Relaxed structures: Ta3Mo3Al2C4

In Ta3Mo3Al2C4, every Al atom was replaced by Si or Ga. Each began in the structure of Ta3Mo3Al2C4, and the atoms and the lattice relaxed within its symmetry.

Ta3Mo3Ga2C4 (P3m1), held on the lattice of Ta3Mo3Al2C4, relaxed in PBEsol (VASP):
{"group": "P3m1", "cell": {"a": 3.054, "c": 18.739}, "sites": [["C", "1b", "1/3", "2/3", 0.5676], ["C", "1b", "1/3", "2/3", 0.9302], ["C", "1c", "2/3", "1/3", 0.0717], ["C", "1c", "2/3", "1/3", 0.4263], ["Ga", "1a", 0, 0, 0.2491], ["Ga", "1a", 0, 0, 0.7543], ["Mo", "1b", "1/3", "2/3", 0.1333], ["Mo", "1b", "1/3", "2/3", 0.3652], ["Mo", "1c", "2/3", "1/3", 0.8679], ["Ta", "1a", 0, 0, 0.0012], ["Ta", "1a", 0, 0, 0.4973], ["Ta", "1c", "2/3", "1/3", 0.6359]]}
